Tetragonal Ba2Cd2AsSbF2 from first principles

This crystal was built from Ba2Zn2AsSbF2 (P4mm) by replacing Zn by Cd.

How was it computed?
Structure relaxed by PBEsol in the program VASP. Also run on that structure: the hybrid HSE06 (VASP) and MGGAC (VASP). Relaxed separately: the machine-learned potential PET-MAD-S 1.6.

Computing times, on virtual CPUs of a shared AMD EPYC server
Method | k-points | One run
PBEsol (VASP) | 9×9×4 | not given
MGGAC (VASP) | 9×9×4 | not given
r2SCAN (GPAW) | 9×9×4 | 3.7 min on 8 CPUs
HSE06 (VASP) | 5×5×2 | not given
PET-MAD-S 1.6 | n/a | under 1 s on 1 CPU
One run is the wall time to compute the 8-atom cell from scratch, at fixed geometry with those k-points, plus any analysis of its bands, orbitals and charges, which differs between methods.

Spin-orbit coupling is left out of the properties listed below, though the crystal holds Sb. MGGAC is a meta-GGA whose exchange comes from a model hole and depends on the kinetic energy density alone.

Where are the atoms?
The crystal is tetragonal, P4mm (No. 99), with a = 4.466 Å, c = 9.536 Å. Its sites are F 2c (0, 1/2, 0.161); Cd 2c (0, 1/2, 0.678); As 1b (1/2, 1/2, 0.853); Sb 1a (0, 0, 0.485); Ba 1a (0, 0, 0.012), 1b (1/2, 1/2, 0.308). Ba has 4 F at 2.63 to 2.65 Å.

What does the calculation predict?
Band gap (eV): PBEsol gives 0.54, HSE06 gives 1.25, MGGAC gives 1.42
Formation energy (eV/atom): PBEsol gives −1.856, PET-MAD-S 1.6 gives −2.072
Volume per atom (Å³): PBEsol gives 23.78, PET-MAD-S 1.6 gives 24.70
Bulk modulus (GPa): PBEsol gives 47, PET-MAD-S 1.6 gives 44
Harmonic-mean electron mass (m_e): MGGAC gives 0.249
Harmonic-mean hole mass (m_e): MGGAC gives 0.44
Shear modulus (GPa): PBEsol gives 25, PET-MAD-S 1.6 gives 24
Debye temperature from elasticity (K): PBEsol gives 230, PET-MAD-S 1.6 gives 222

In PBEsol the gap is direct; the valence edge is mainly Sb p and As p; the conduction edge is mainly Cd s.

What is known of its stability?
At 0 K, PBEsol finds no imaginary vibration at the zone centre.